Relaxed structures from a DFT study of interstitial Mn in BN (P63/mmc)

They can include metastable forms and reference structures, such as a clean host or a free molecule. Learned potentials proposed many of the starting structures, and made any amorphous part.

A periodic cell (B48MnN48, charge +2, net moment 5 μB), relaxed in r2SCAN+rVV10 with forces of up to 0.26 eV/Å left:
97
Lattice="3.7508 -6.4965 6.5286 -7.5016 0 6.5286 -5.001 -8.662 0" pbc="T T T"
B -2.48 -2.906 1.364
B -3.767 -5.074 1.536
N -1.257 -3.612 1.492
N -2.524 -1.444 1.48
N -6.269 -7.939 1.618
B -5.015 -7.217 1.636
N -5.018 -5.771 1.576
N -2.52 -5.773 1.598
B -1.262 -5.063 1.58
B -0.007 -2.882 1.608
N -0.02 -1.44 1.646
B -1.249 -0.708 1.583
B -3.768 -9.376 1.696
N -3.77 -7.935 1.684
B -2.516 -7.22 1.671
Mn -3.76 -2.162 3.289
B -3.772 -12.283 4.895
N -2.528 -11.557 4.869
B -2.527 -10.116 4.876
N -3.778 -9.393 4.911
N -1.275 -9.392 4.872
B -3.775 -7.951 4.937
B -1.276 -7.949 4.874
N -2.526 -7.226 4.924
N -0.026 -7.226 4.879
B -7.53 -5.778 4.938
B -0.022 -5.784 4.895
N 1.223 -5.062 4.885
N -5.029 -11.559 4.951
B -5.017 -10.117 4.982
B -8.779 -7.924 5.006
B -6.277 -7.939 5.006
N -7.529 -7.224 4.968
N -5.027 -7.229 4.97
B -5.034 -5.793 5.029
B -2.522 -5.793 5.003
N -6.274 -5.058 4.99
N -1.278 -5.061 4.96
B -6.3 -3.626 5.03
B -1.255 -3.63 5.013
N -8.782 -9.396 5.102
N -6.27 -9.388 5.077
N -3.78 -5.072 5.117
N -5.028 -2.896 5.126
N -2.528 -2.893 5.117
B -7.495 -10.091 5.21
B -3.777 -3.658 5.222
B -5.064 -1.432 5.212
B -1.304 -9.4 7.887
B -0.017 -7.173 7.91
N -2.53 -10.107 7.992
N -0.018 -10.098 7.975
N -1.265 -7.939 8.005
N -0.019 -5.762 8.05
B -3.762 -13.704 8.111
N -3.768 -12.268 8.14
B -2.522 -11.556 8.073
B -3.783 -9.379 8.105
B -2.54 -7.202 8.113
B -1.276 -5.039 8.146
N -6.271 -12.266 8.201
B -7.522 -11.544 8.241
B -5.019 -11.545 8.174
N -10.024 -10.102 8.239
N -7.518 -10.101 8.239
N -5.02 -10.103 8.184
B -6.268 -9.376 8.229
N -8.771 -7.94 8.231
N -6.272 -7.934 8.233
N -3.768 -7.938 8.153
B -7.522 -7.215 8.227
B -5.024 -7.215 8.216
N -7.518 -5.771 8.194
N -5.022 -5.773 8.236
N -2.519 -5.772 8.184
B -3.775 -5.051 8.23
B -6.269 -5.048 8.218
N -6.27 -3.603 8.213
N -3.77 -3.608 8.234
B -5.019 -2.883 8.246
B -8.77 -9.381 8.253
N -8.778 -13.72 11.437
B -8.78 -12.277 11.403
B -6.278 -12.277 11.418
N -7.526 -11.559 11.396
N -5.026 -11.559 11.418
B -7.527 -10.117 11.383
B -5.029 -10.118 11.424
N -6.276 -9.393 11.402
B -6.278 -7.949 11.396
N -5.029 -7.226 11.436
B -5.027 -5.78 11.425
B -7.535 -14.432 11.511
N -6.277 -13.724 11.475
N -3.779 -9.389 11.491
B -3.789 -7.946 11.516
N -2.535 -7.218 11.615

A periodic cell (B48MnN48, charge +1, net moment 4 μB), relaxed in r2SCAN+rVV10 with forces of up to 0.22 eV/Å left:
97
Lattice="3.7508 -6.4965 6.5286 -7.5016 0 6.5286 -5.001 -8.662 0" pbc="T T T"
B -3.743 -9.391 1.603
N -6.244 -7.947 1.607
N -3.739 -7.946 1.604
B -4.992 -7.227 1.605
B -2.491 -7.222 1.625
N -4.988 -5.785 1.646
N -2.49 -5.781 1.623
B -3.739 -5.059 1.64
B -1.241 -5.056 1.633
N -1.239 -3.615 1.616
B -2.489 -2.894 1.624
B 0.009 -2.89 1.611
N -2.493 -1.451 1.615
N 0.008 -1.447 1.593
B -1.243 -0.729 1.594
N -3.739 -3.616 1.659
B -5.012 -10.118 4.745
N -6.27 -9.374 4.732
N -3.754 -9.374 4.73
B -6.293 -7.922 4.689
B -3.731 -7.923 4.681
N -5.012 -7.212 4.749
N -5.012 -11.551 4.798
B -7.53 -10.106 4.827
B -2.495 -10.108 4.834
N -7.526 -7.208 4.795
N -2.5 -7.206 4.785
B -1.259 -3.605 4.849
B -3.763 -12.271 4.86
N -2.513 -11.543 4.882
N -8.768 -9.38 4.879
N -1.259 -9.378 4.896
B -8.776 -7.937 4.869
B -1.252 -7.935 4.872
N -0.009 -7.213 4.936
B -7.519 -5.765 4.892
B -5.013 -5.755 4.857
B -2.506 -5.761 4.853
B -0.01 -5.769 4.912
N -6.263 -5.05 4.919
N -3.761 -5.048 4.887
N -1.26 -5.045 4.887
N 1.238 -5.048 4.916
B -3.763 -3.602 4.913
N -2.511 -2.881 4.869
B -5.019 -1.441 4.941
B -6.262 -3.604 4.963
N -5.012 -2.884 4.952
Mn -4.991 -8.712 6.551
B -3.743 -13.726 8.164
N -6.244 -12.281 8.248
N -3.742 -12.281 8.225
B -2.485 -11.568 8.249
N -9.993 -10.111 8.171
B -8.75 -9.391 8.239
N -1.241 -7.95 8.233
N -8.741 -7.947 8.206
B 0.011 -7.227 8.171
N -7.491 -5.78 8.203
N -2.493 -5.786 8.226
N 0.007 -5.784 8.165
B -3.74 -5.056 8.235
B -1.24 -5.064 8.205
B -6.244 -5.049 8.213
N -6.243 -3.61 8.164
N -3.742 -3.616 8.213
B -4.992 -2.893 8.182
B -7.496 -11.564 8.269
B -4.992 -11.576 8.287
N -7.503 -10.119 8.339
N -2.478 -10.125 8.349
B -1.231 -9.393 8.259
B -7.502 -7.216 8.26
B -4.991 -7.2 8.324
B -2.478 -7.223 8.277
N -4.993 -5.766 8.266
N -4.993 -10.119 8.395
B -6.269 -9.405 8.436
B -3.713 -9.411 8.443
N -6.243 -7.955 8.363
N -3.74 -7.96 8.371
B -7.518 -14.435 11.486
N -8.767 -13.712 11.483
N -6.267 -13.713 11.464
B -8.764 -12.27 11.465
B -6.267 -12.27 11.482
N -7.515 -11.546 11.488
N -5.015 -11.547 11.485
B -7.511 -10.105 11.482
B -5.013 -10.104 11.514
N -6.262 -9.382 11.507
N -3.762 -9.382 11.507
B -6.262 -7.938 11.5
B -3.765 -7.938 11.512
N -5.013 -7.215 11.503
N -2.515 -7.216 11.495
B -5.015 -5.772 11.48

A periodic cell (B48MnN48, charge -1, net moment 2 μB), relaxed in r2SCAN+rVV10 with forces of up to 0.18 eV/Å left:
97
Lattice="3.7508 -6.4965 6.5286 -7.5016 0 6.5286 -5.001 -8.662 0" pbc="T T T"
B -3.744 -9.409 1.64
B -2.49 -7.242 1.646
N -2.492 -5.798 1.646
B -1.242 -5.075 1.642
B 0.007 -2.909 1.641
N -3.741 -7.966 1.653
B -4.989 -7.243 1.683
N -4.991 -5.8 1.66
B -3.741 -5.076 1.679
N -1.244 -3.628 1.654
N 0.002 -1.465 1.655
N -6.238 -7.961 1.755
N -3.743 -3.635 1.751
B -2.492 -2.913 1.754
B -1.243 -0.744 1.755
N -2.497 -1.466 1.899
N 0.015 -7.221 4.586
N -2.479 -11.557 4.835
B -2.473 -10.112 4.841
N -1.233 -9.408 4.81
N -2.506 -7.212 4.84
N 1.289 -5.048 4.827
B -3.728 -12.285 4.854
N -4.985 -11.555 4.892
B -4.978 -10.115 4.907
N -6.235 -9.391 4.944
N -3.734 -9.39 4.877
B -6.233 -7.948 4.932
B -3.731 -7.94 4.872
B -1.221 -7.937 4.922
N -7.484 -7.226 4.943
N -4.991 -7.222 4.899
B -7.487 -5.782 4.914
B -4.992 -5.778 4.902
B -2.492 -5.774 4.854
B 0.019 -5.795 4.945
N -6.24 -5.055 4.91
N -3.749 -5.052 4.886
N -1.254 -5.046 4.853
B -6.244 -3.609 4.917
B -3.74 -3.613 4.924
B -1.239 -3.622 4.891
N -4.989 -2.89 4.944
N -2.49 -2.889 4.934
B -7.483 -10.113 4.967
N -8.733 -9.389 4.997
B -8.733 -7.946 4.965
B -4.985 -1.448 4.964
Mn 0.047 -7.233 6.581
N -9.994 -10.129 8.148
N -7.491 -10.132 8.142
N -4.989 -10.129 8.139
B -6.241 -9.405 8.147
N -6.242 -7.963 8.139
N -7.495 -5.796 8.144
N -6.245 -3.632 8.146
N -6.237 -12.296 8.176
N -3.739 -12.298 8.179
B -7.491 -11.574 8.155
B -4.987 -11.572 8.16
B -2.488 -11.572 8.171
N -2.489 -10.128 8.176
B -8.741 -9.406 8.156
B -3.74 -9.405 8.159
N -8.743 -7.964 8.152
N -3.74 -7.962 8.172
B -7.493 -7.24 8.161
B -4.994 -7.241 8.159
N -4.991 -5.796 8.154
B -6.244 -5.077 8.154
B -3.742 -5.076 8.189
N -3.742 -3.632 8.157
B -4.994 -2.91 8.15
B -3.739 -13.737 8.282
B -1.242 -9.408 8.281
B -2.495 -7.241 8.278
N -2.493 -5.797 8.271
B -1.242 -5.073 8.276
N -1.243 -7.963 8.428
N 0.009 -5.798 8.429
B 0.005 -7.241 8.646
B -7.483 -10.119 11.334
N -6.233 -9.413 11.333
B -7.479 -14.441 11.429
N -8.72 -13.717 11.379
B -8.732 -12.277 11.371
B -6.232 -12.279 11.411
N -7.479 -11.566 11.362
N -4.98 -11.562 11.409
B -4.996 -10.112 11.383
N -3.736 -9.389 11.419
B -3.736 -7.937 11.405
N -4.959 -7.213 11.354
B -4.974 -5.777 11.354
N -6.227 -13.722 11.457
B -6.245 -7.938 11.47
N -2.475 -7.221 11.451

A periodic cell (B100MnN100, charge +1, net moment 4 μB), relaxed in r2SCAN+rVV10:
201
Lattice="12.5026 0 0 6.2513 10.8276 0 0 0 13.0573" pbc="T T T"
Mn 0 0 0
N 6.253 0.723 1.635
B 5.006 1.447 1.648
B 7.499 1.447 1.646
N 5.003 2.888 1.625
N 7.502 2.888 1.625
B 3.755 3.609 1.638
B 6.252 3.609 1.621
B 8.75 3.609 1.639
N 3.753 5.051 1.628
N 6.253 5.052 1.625
N 8.752 5.051 1.629
N 11.252 5.055 1.64
N 13.755 5.055 1.64
B 5.003 5.77 1.644
B 7.502 5.77 1.647
B 10.002 5.773 1.641
B 12.503 5.775 1.64
B 15.006 5.773 1.638
N 12.504 7.219 1.634
B 13.753 7.939 1.649
B 12.504 10.108 1.646
N 3.755 0.721 1.694
N 8.75 0.721 1.689
B 2.519 1.451 1.727
B 9.985 1.451 1.728
N 2.502 2.887 1.668
N 10.003 2.887 1.67
N 12.503 2.9 1.725
B 11.252 3.616 1.681
B 13.755 3.616 1.68
N 5.001 7.216 1.688
N 7.504 7.216 1.695
N 10.004 7.216 1.658
N 15.003 7.216 1.651
B 6.252 7.922 1.737
B 8.758 7.931 1.722
B 11.255 7.939 1.654
B 16.249 7.932 1.711
N 11.255 9.384 1.659
N 13.752 9.384 1.653
B 10.013 10.105 1.722
B 14.995 10.104 1.712
N 1.257 0.715 1.815
N 11.248 0.716 1.82
B 12.502 1.466 1.781
N 6.253 9.382 1.829
N 8.764 9.376 1.803
N 16.243 9.376 1.786
B 7.532 10.091 1.895
B 17.475 10.092 1.887
B 1.251 0.723 4.942
B 3.752 0.722 4.925
B 6.252 0.721 4.912
B 8.751 0.722 4.923
B 11.252 0.723 4.942
N 2.501 1.444 4.927
N 5.001 1.443 4.911
N 7.502 1.443 4.91
N 10.002 1.444 4.926
N 12.503 1.444 4.936
B 2.501 2.888 4.92
B 5.001 2.888 4.908
B 7.502 2.888 4.908
B 10.002 2.888 4.919
B 12.503 2.889 4.926
N 3.751 3.609 4.908
N 6.251 3.609 4.902
N 8.752 3.609 4.907
N 11.252 3.609 4.916
N 13.753 3.609 4.916
B 3.751 5.053 4.91
B 6.252 5.053 4.91
B 8.752 5.053 4.911
B 11.253 5.053 4.911
B 13.753 5.053 4.91
N 5.001 5.774 4.911
N 7.502 5.774 4.912
N 10.003 5.775 4.909
N 12.503 5.775 4.905
N 15.003 5.775 4.907
B 5 7.217 4.927
B 7.502 7.217 4.928
B 10.003 7.218 4.918
B 12.503 7.218 4.908
B 15.002 7.218 4.915
N 6.251 7.94 4.933
N 8.752 7.94 4.928
N 11.253 7.94 4.911
N 13.753 7.94 4.91
N 16.253 7.94 4.926
B 6.251 9.382 4.947
B 8.754 9.383 4.936
B 11.253 9.383 4.918
B 13.752 9.383 4.917
B 16.252 9.383 4.936
N 7.502 10.105 4.938
N 10.003 10.105 4.927
N 12.503 10.105 4.912
N 15.003 10.105 4.925
N 17.504 10.105 4.94
N 1.25 0.722 8.117
N 3.751 0.722 8.133
N 6.251 0.723 8.146
N 8.751 0.722 8.13
N 11.252 0.722 8.119
B 2.502 1.445 8.121
B 5.001 1.444 8.141
B 7.501 1.444 8.139
B 10 1.445 8.121
B 12.502 1.445 8.11
N 2.501 2.888 8.132
N 5.001 2.888 8.148
N 7.501 2.888 8.146
N 10.002 2.888 8.129
N 12.502 2.888 8.124
B 3.751 3.61 8.142
B 6.251 3.61 8.149
B 8.751 3.61 8.14
B 11.251 3.61 8.13
B 13.753 3.61 8.131
N 8.751 5.053 8.148
N 11.252 5.053 8.145
N 13.753 5.053 8.146
B 5.001 5.774 8.147
B 7.501 5.774 8.147
B 10.001 5.775 8.147
B 12.502 5.775 8.148
B 15.003 5.775 8.148
N 5.001 7.218 8.141
N 7.501 7.218 8.141
N 10.002 7.218 8.15
N 15.003 7.218 8.15
B 6.251 7.939 8.132
B 8.752 7.939 8.138
B 11.252 7.94 8.15
B 13.752 7.94 8.149
B 16.253 7.939 8.138
N 6.251 9.384 8.121
N 8.752 9.384 8.132
N 11.252 9.384 8.148
N 13.753 9.384 8.147
N 16.253 9.384 8.13
B 7.502 10.105 8.115
B 10.003 10.106 8.134
B 12.502 10.106 8.145
B 15.002 10.106 8.133
B 17.503 10.105 8.116
N 3.751 5.053 8.15
N 6.251 5.053 8.152
N 12.502 7.219 8.155
B 1.279 0.736 11.17
B 11.221 0.737 11.162
N 12.501 1.445 11.228
N 7.506 10.112 11.237
N 17.497 10.113 11.242
B 3.759 0.723 11.345
B 8.741 0.723 11.335
N 2.51 1.451 11.271
N 9.99 1.451 11.255
B 2.504 2.896 11.346
B 9.996 2.897 11.335
B 12.501 2.906 11.32
N 6.25 7.927 11.332
B 6.252 9.361 11.276
B 8.768 9.377 11.329
B 16.235 9.377 11.33
B 6.25 0.72 11.411
N 5.002 1.444 11.404
N 7.498 1.444 11.398
B 5.001 2.888 11.408
B 7.499 2.888 11.403
N 3.75 3.611 11.406
N 6.25 3.609 11.423
N 8.75 3.611 11.399
N 11.25 3.611 11.362
N 13.752 3.611 11.369
B 3.748 5.055 11.419
B 6.25 5.052 11.417
B 8.752 5.055 11.416
B 11.252 5.058 11.411
B 13.751 5.058 11.413
N 4.999 5.773 11.417
N 7.502 5.773 11.417
N 10.002 5.776 11.428
N 12.501 5.776 11.432
N 15.001 5.776 11.429
B 4.999 7.212 11.377
B 7.502 7.212 11.376
B 10.004 7.218 11.419
B 12.501 7.219 11.436
B 14.999 7.218 11.419
N 8.751 7.941 11.387
N 11.252 7.94 11.432
N 13.751 7.94 11.433
N 16.252 7.941 11.389
B 11.255 9.381 11.411
B 13.748 9.381 11.409
N 10.004 10.107 11.368
N 12.501 10.104 11.423
N 14.998 10.107 11.363

A periodic cell (B100MnN100, charge -1, net moment 2 μB), relaxed in r2SCAN+rVV10:
201
Lattice="12.5026 0 0 6.2513 10.8276 0 0 0 13.0573" pbc="T T T"
N 1.248 0.72 1.623
N 3.748 0.721 1.625
N 6.25 0.721 1.627
N 8.751 0.72 1.623
N 11.252 0.72 1.622
B 2.499 1.443 1.632
B 5 1.444 1.642
B 7.5 1.444 1.64
B 10 1.442 1.629
B 12.501 1.442 1.629
N 2.498 2.885 1.628
N 4.999 2.886 1.633
N 7.501 2.886 1.63
N 10.001 2.885 1.623
N 12.501 2.886 1.624
B 3.751 3.607 1.646
B 8.748 3.607 1.641
B 11.25 3.607 1.63
B 13.752 3.607 1.632
N 3.749 5.052 1.632
N 6.25 5.053 1.633
N 8.751 5.052 1.627
N 11.251 5.051 1.624
N 13.752 5.051 1.627
B 5.001 5.772 1.645
B 7.499 5.772 1.642
B 9.999 5.773 1.631
B 12.501 5.773 1.63
B 15.003 5.772 1.635
N 5 7.218 1.628
N 7.5 7.218 1.625
N 10 7.217 1.623
N 12.501 7.217 1.624
N 15.002 7.217 1.626
B 6.25 7.939 1.632
B 8.749 7.939 1.629
B 11.25 7.939 1.628
B 13.752 7.939 1.629
B 16.253 7.939 1.632
N 6.25 9.383 1.623
N 8.75 9.383 1.622
N 11.251 9.383 1.623
N 13.752 9.383 1.623
N 16.252 9.383 1.623
B 7.5 10.105 1.628
B 10 10.106 1.629
B 12.501 10.107 1.63
B 15.002 10.106 1.629
B 17.502 10.104 1.628
B 6.25 3.608 1.654
N 6.256 3.624 4.588
B 3.766 0.736 4.844
B 6.258 0.728 4.804
B 8.749 0.735 4.842
N 5.006 1.435 4.807
N 7.509 1.434 4.803
B 10.005 2.911 4.845
N 3.736 3.635 4.817
N 8.78 3.635 4.805
B 3.75 5.072 4.821
B 8.765 5.072 4.808
N 4.987 5.802 4.821
N 7.528 5.802 4.812
N 10.019 5.796 4.838
N 14.998 5.796 4.85
B 7.513 7.225 4.848
N 12.508 10.108 4.835
B 1.26 0.739 4.881
B 11.254 0.739 4.881
N 2.506 1.458 4.87
N 10.008 1.458 4.868
N 12.508 1.458 4.884
B 2.51 2.911 4.852
B 5.018 2.908 4.917
B 7.498 2.908 4.921
B 12.508 2.905 4.874
N 11.264 3.627 4.863
N 13.754 3.627 4.869
B 6.258 5.055 4.926
B 11.261 5.069 4.862
B 13.757 5.069 4.868
N 12.508 5.792 4.882
B 5.002 7.225 4.856
B 10.011 7.234 4.86
B 12.508 7.233 4.879
B 15.006 7.234 4.868
N 6.257 7.955 4.874
N 8.763 7.958 4.861
N 11.261 7.954 4.876
N 13.756 7.954 4.88
N 16.254 7.957 4.869
B 6.257 9.393 4.882
B 8.76 9.397 4.87
B 11.259 9.396 4.858
B 13.758 9.396 4.859
B 16.257 9.397 4.873
N 7.507 10.12 4.881
N 10.008 10.114 4.859
N 15.009 10.114 4.86
N 17.509 10.12 4.883
Mn 6.27 3.617 6.577
N 1.25 0.72 8.141
N 11.25 0.721 8.141
B 12.501 1.442 8.134
N 12.501 2.886 8.141
N 6.25 9.382 8.141
N 8.751 9.382 8.14
N 16.252 9.382 8.139
B 7.5 10.104 8.134
B 17.502 10.104 8.134
N 3.751 0.722 8.184
N 8.749 0.723 8.184
B 2.5 1.442 8.164
B 10 1.443 8.163
N 2.502 2.886 8.184
N 9.998 2.886 8.183
B 11.249 3.607 8.154
B 13.753 3.607 8.154
N 11.251 5.051 8.165
N 13.751 5.051 8.165
B 10 5.773 8.195
B 12.501 5.772 8.153
B 15.002 5.772 8.194
N 5.001 7.214 8.184
N 7.499 7.214 8.184
N 10 7.217 8.165
N 12.501 7.217 8.158
N 15.002 7.217 8.163
B 6.25 7.937 8.164
B 8.749 7.937 8.153
B 11.25 7.939 8.153
B 13.752 7.939 8.152
B 16.253 7.937 8.153
N 11.251 9.382 8.165
N 13.752 9.382 8.163
B 10.001 10.105 8.153
B 12.501 10.104 8.194
B 15.001 10.105 8.152
N 6.25 0.716 8.283
B 4.999 1.44 8.281
B 7.5 1.44 8.28
B 3.748 3.607 8.281
B 8.751 3.608 8.278
N 3.746 5.053 8.282
N 8.754 5.053 8.283
B 4.998 5.774 8.281
B 7.501 5.774 8.28
N 4.999 2.885 8.43
N 7.499 2.886 8.429
N 6.25 5.05 8.432
B 6.249 3.607 8.638
B 1.256 0.737 11.431
B 11.258 0.737 11.431
N 2.506 1.458 11.445
N 10.008 1.458 11.444
N 12.508 1.458 11.427
B 12.508 2.902 11.434
N 11.258 3.624 11.44
N 13.759 3.624 11.439
B 11.258 5.068 11.443
B 13.759 5.068 11.442
N 12.508 5.789 11.435
B 10.008 7.233 11.443
B 12.508 7.233 11.435
B 15.009 7.233 11.441
N 6.257 7.955 11.445
N 8.758 7.955 11.44
N 11.258 7.955 11.435
N 13.759 7.955 11.434
N 16.259 7.955 11.438
B 6.257 9.398 11.431
B 8.758 9.398 11.434
B 11.259 9.399 11.442
B 13.759 9.399 11.441
B 16.259 9.398 11.432
N 7.508 10.12 11.427
N 10.008 10.12 11.439
N 15.009 10.12 11.438
N 17.509 10.12 11.426
B 3.757 0.737 11.457
B 6.257 0.736 11.477
B 8.757 0.737 11.457
N 5.007 1.458 11.486
N 7.507 1.458 11.485
B 2.507 2.902 11.457
B 5.006 2.902 11.512
B 7.508 2.902 11.512
B 10.008 2.902 11.457
N 3.756 3.624 11.485
N 6.257 3.624 11.539
N 8.758 3.624 11.486
B 3.756 5.067 11.476
B 6.257 5.068 11.512
B 8.758 5.068 11.477
N 5.007 5.789 11.485
N 7.507 5.789 11.485
N 10.008 5.789 11.452
N 15.008 5.789 11.45
B 5.007 7.233 11.457
B 7.507 7.232 11.457
N 12.509 10.12 11.452

A periodic cell (B100MnN100, net moment 3 μB), relaxed in r2SCAN+rVV10:
201
Lattice="12.5026 0 0 6.2513 10.8276 0 0 0 13.0573" pbc="T T T"
Mn 0 0 0
N 6.252 0.72 1.634
B 5.003 1.442 1.638
B 7.501 1.441 1.641
N 5.001 2.886 1.635
N 7.502 2.885 1.636
B 3.752 3.61 1.638
B 6.252 3.608 1.634
B 8.751 3.61 1.64
N 3.75 5.053 1.634
N 6.251 5.052 1.636
N 8.753 5.053 1.634
N 11.252 5.055 1.642
N 13.754 5.054 1.642
B 5 5.773 1.641
B 7.502 5.773 1.64
B 10.004 5.775 1.638
B 12.503 5.775 1.64
B 15.002 5.775 1.638
N 10.005 7.216 1.642
N 12.503 7.217 1.636
N 15.001 7.216 1.644
B 11.254 7.938 1.64
B 13.751 7.938 1.641
N 11.255 9.382 1.642
N 13.75 9.381 1.644
B 12.503 10.103 1.638
N 3.752 0.721 1.66
N 8.752 0.72 1.665
B 2.508 1.447 1.703
B 9.995 1.448 1.706
B 12.503 1.464 1.743
N 2.502 2.888 1.66
N 10.002 2.888 1.663
N 12.503 2.905 1.699
B 11.253 3.615 1.669
B 13.753 3.614 1.667
N 5 7.217 1.665
N 7.503 7.216 1.663
B 6.251 7.93 1.706
B 8.758 7.936 1.668
B 16.247 7.937 1.671
N 8.768 9.374 1.699
N 16.237 9.374 1.703
B 7.521 10.094 1.743
B 10.008 10.102 1.667
B 14.997 10.101 1.671
B 17.485 10.094 1.745
N 1.256 0.724 1.794
N 11.247 0.724 1.796
N 6.252 9.376 1.796
B 1.25 0.722 4.922
B 3.751 0.722 4.911
B 6.251 0.722 4.904
B 8.752 0.722 4.912
B 11.252 0.722 4.922
N 2.501 1.444 4.916
N 5.001 1.444 4.905
N 7.501 1.444 4.905
N 10.002 1.444 4.917
N 12.503 1.444 4.924
B 2.501 2.887 4.911
B 5.001 2.887 4.904
B 7.502 2.887 4.904
B 10.002 2.887 4.912
B 12.503 2.887 4.915
N 3.751 3.609 4.905
N 6.251 3.609 4.903
N 8.752 3.609 4.905
N 11.252 3.609 4.911
N 13.753 3.609 4.91
B 3.751 5.053 4.904
B 6.251 5.053 4.904
B 8.752 5.053 4.904
B 11.252 5.053 4.905
B 13.753 5.053 4.905
N 5.001 5.774 4.905
N 7.501 5.774 4.905
N 10.002 5.774 4.903
N 12.503 5.774 4.902
N 15.003 5.774 4.903
B 5.001 7.218 4.912
B 7.502 7.218 4.912
B 10.002 7.218 4.905
B 12.503 7.218 4.902
B 15.003 7.218 4.905
N 6.251 7.94 4.917
N 8.752 7.94 4.911
N 11.252 7.94 4.902
N 13.753 7.94 4.903
N 16.253 7.94 4.912
B 6.251 9.384 4.922
B 8.752 9.384 4.915
B 11.252 9.384 4.905
B 13.753 9.384 4.905
B 16.253 9.384 4.916
N 7.502 10.105 4.924
N 10.002 10.106 4.91
N 12.503 10.106 4.903
N 15.003 10.106 4.911
N 17.503 10.105 4.925
N 1.25 0.722 8.133
N 3.751 0.722 8.146
N 8.752 0.722 8.147
N 11.252 0.722 8.133
B 2.5 1.444 8.141
B 10.002 1.444 8.142
B 12.502 1.444 8.135
N 2.5 2.888 8.146
N 10.002 2.888 8.147
N 12.503 2.888 8.14
B 11.252 3.61 8.146
B 13.753 3.61 8.145
N 5.001 7.219 8.147
N 7.502 7.219 8.147
B 6.251 7.941 8.142
B 8.752 7.94 8.146
B 16.253 7.94 8.146
N 6.251 9.384 8.133
N 8.752 9.384 8.141
N 16.253 9.384 8.141
B 7.501 10.106 8.135
B 10.002 10.106 8.145
B 15.003 10.106 8.146
B 17.504 10.106 8.136
N 6.251 0.722 8.154
B 5.001 1.444 8.152
B 7.501 1.444 8.153
N 5.001 2.888 8.154
N 7.502 2.888 8.155
B 3.751 3.609 8.152
B 6.251 3.609 8.156
B 8.752 3.609 8.153
N 3.751 5.053 8.154
N 6.251 5.053 8.155
N 8.752 5.053 8.154
N 11.252 5.053 8.152
N 13.753 5.053 8.152
B 5.001 5.775 8.153
B 7.501 5.775 8.152
B 10.002 5.775 8.153
B 12.502 5.775 8.153
B 15.003 5.775 8.153
N 10.002 7.219 8.152
N 12.503 7.219 8.155
N 15.003 7.219 8.153
B 11.252 7.94 8.153
B 13.753 7.94 8.153
N 11.252 9.384 8.152
N 13.753 9.384 8.153
B 12.502 10.106 8.153
B 1.269 0.734 11.312
B 11.233 0.734 11.315
N 12.502 1.452 11.261
B 6.251 9.363 11.314
N 7.507 10.104 11.261
N 17.497 10.104 11.263
B 3.757 0.727 11.387
B 6.251 0.725 11.419
B 8.746 0.726 11.391
N 5.004 1.447 11.414
N 7.499 1.446 11.416
N 2.516 1.454 11.354
N 9.986 1.454 11.359
B 2.506 2.891 11.387
B 5.003 2.89 11.416
B 7.499 2.889 11.418
B 9.996 2.892 11.389
B 12.503 2.897 11.351
N 3.753 3.612 11.414
N 6.251 3.611 11.422
N 8.749 3.612 11.415
N 11.251 3.611 11.394
N 13.754 3.611 11.393
B 3.752 5.053 11.419
B 6.251 5.053 11.418
B 8.75 5.053 11.42
B 11.252 5.055 11.417
B 13.753 5.054 11.417
N 5 5.773 11.415
N 7.502 5.773 11.415
N 10.001 5.775 11.424
N 12.503 5.776 11.421
N 15.003 5.775 11.423
B 5.001 7.214 11.39
B 7.501 7.213 11.389
B 10.003 7.218 11.417
B 12.502 7.22 11.424
B 15.002 7.218 11.419
N 6.251 7.923 11.358
N 8.752 7.94 11.394
N 11.251 7.942 11.421
N 13.753 7.942 11.423
N 16.252 7.94 11.398
B 8.759 9.38 11.351
B 11.253 9.387 11.416
B 13.751 9.386 11.419
B 16.246 9.38 11.354
N 10.002 10.108 11.393
N 12.502 10.108 11.423
N 15.002 10.107 11.398
